Computed properties of Zr5TiPd10 (I4mm)

This crystal was built from Ti3Pd5 (P4/mmm) by replacing 83.3% of the Ti by Zr in an ordered pattern.

How was it computed?
r2SCAN: meta-GGA DFT (our DFT code), gave the structure
HSE06: hybrid DFT (our DFT code), at the r2SCAN geometry
PBEsol: plane-wave DFT (our DFT code), relaxed for itself
PET-OMat-S: machine-learned potential, relaxed for itself

Computing times, on virtual CPUs of a shared AMD EPYC server
Method | k-points | One run
r2SCAN (our DFT code) | 7×7×7 | 2.9 min on 2 CPUs
r2SCAN (VASP) | 7×7×7 | not given
PBEsol (our DFT code) | 7×7×7 | 2.6 min on 1 CPU
HSE06 (our DFT code) | 7×7×7 | 2.3 min on 16 CPUs
PET-OMat-S | n/a | under 1 s on 1 CPU
One run is the wall time to compute the 16-atom cell from scratch, at fixed geometry with those k-points, plus any analysis of its bands, orbitals and charges, which differs between methods.

HSE06 tends to make a metal's bands too wide and its moments too large, so a GGA is often nearer to measurement. The density of states is a broadened average over interpolated bands, and can be 20% or more from the value at the Fermi level itself.

Where are the atoms?
Tetragonal, I4mm (No. 107), with a = 4.856 Å, c = 23.345 Å
Zr 4b (0, 1/2, 0.4995), 2a (0, 0, 0.1803), 2a (0, 0, 0.6836), 2a (0, 0, 0.3194)
Ti 2a (0, 0, 0.8223)
Pd 4b (0, 1/2, 0.2511), 4b (0, 1/2, 0.1263), 4b (0, 1/2, 0.3723), 2a (0, 0, 0.0596), 2a (0, 0, 0.5610), 2a (0, 0, 0.4392), 2a (0, 0, 0.9364)

What does the calculation predict?
Formation energy (eV/atom): r2SCAN gives −0.745, PBEsol gives −0.727, PET-OMat-S gives −0.734
Volume per atom (Å³): r2SCAN gives 17.20, PBEsol gives 16.79, PET-OMat-S gives 17.51
Bulk modulus (GPa): PET-OMat-S gives 143
Density of states within 0.4 eV of E_F (states/eV per atom): r2SCAN gives 0.58, HSE06 gives 0.44, PBEsol gives 0.63

It has no band gap in r2SCAN. It has none in HSE06 either. The force field EAM has no result, as it relaxes the crystal to another structure.

What is known of its stability?
At 0 K, PBEsol finds it unstable, with imaginary vibration at the zone centre (down to 32i cm⁻¹).